Computed properties of FeB2N3 (R32)

The starting structure is that of BN (P6_3/mmc), with 1/3 of the B replaced by Fe in one ordered arrangement.

The geometry is from rev-vdW-DF2 (VASP, 520 eV cutoff) under symmetry constraints. Single-point runs followed with r2SCAN (VASP).

Computing times, on virtual CPUs of a shared server
Method | k-points | One run
rev-vdW-DF2 (VASP) | 7×7×7 | 3.5 min on 12 CPUs
r2SCAN (VASP) | 7×7×7 | 6.1 min on 4 CPUs
One run is the wall time to compute the 12-atom cell from scratch, at fixed geometry with those k-points, plus any analysis of its bands, orbitals and charges, which differs between methods.

Bulk FeB2N3 was computed with parallel spins. At its relaxed geometry under rev-vdW-DF2, one antiparallel start ends about 55 meV per magnetic atom higher, and no other order was tried.

The crystal is trigonal (R32). Its primitive cell in JSON:
{"lattice_angstrom": [[4.48, 0.0, 0.0], [-2.24, -3.8798, 0.0], [0.0, 2.5865, -6.1979]], "species": ["B", "B", "B", "B", "N", "N", "N", "N", "N", "N", "Fe", "Fe"], "fractional": [[0.8331, 0.6661, 0.4992], [0.5, 0.0, 0.5], [0.0, 0.0, 0.0], [0.1669, 0.3339, 0.5008], [0.1615, 0.6615, 0.5], [0.6804, 0.0, 0.0], [0.8385, 0.0, 0.5], [0.3196, 0.3196, 0.0], [0.5, 0.3385, 0.5], [0.0, 0.6804, 0.0], [0.6197, 0.2393, 0.859], [0.3803, 0.7607, 0.141]]}

Band gap (eV): rev-vdW-DF2 gives 0.08, r2SCAN gives 0.00
Formation energy (eV/atom): rev-vdW-DF2 gives −0.524
Spin moment per atom (μB): rev-vdW-DF2 gives 0.17, r2SCAN gives 0.33
Volume per atom (Å³): rev-vdW-DF2 gives 8.98

The rev-vdW-DF2 gap is so narrow that the bands may be crossed or inverted.